Relaxed structures: ZnSiTe3

In a sheet of ZnSiTe3, every Te atom was replaced by S or Se. Each began in the structure of ZnSiTe3, and the atoms and the in-plane lattice relaxed within its symmetry.

A sheet of ZnSiTe3, relaxed in PBEsol (GPAW):
5
Lattice="3.8343 0 0 -1.9171 3.3206 0 0 0 19.4455" pbc="T T F"
Te 1.917 1.107 6.373
Zn 0 2.214 7.826
Te 0 0 9.806
Si 1.917 1.107 11.478
Te 0 2.214 12.997

A sheet of ZnSiS3, unstable to distortion according to a learned potential, relaxed in PBEsol (GPAW):
5
Lattice="3.4389 0 0 -1.7195 2.9782 0 0 0 18.843" pbc="T T F"
S 1.719 0.993 6.498
Zn 0 1.985 7.44
S 0 0 9.779
Si 1.719 0.993 11.102
S 0 1.985 12.358

A sheet of ZnSiSe3, unstable to distortion according to a learned potential, relaxed in PBEsol (GPAW):
5
Lattice="3.5879 0 0 -1.794 3.1072 0 0 0 19.1785" pbc="T T F"
Se 1.794 1.036 6.527
Zn 0 2.071 7.689
Se 0 0 9.831
Si 1.794 1.036 11.301
Se 0 2.071 12.671
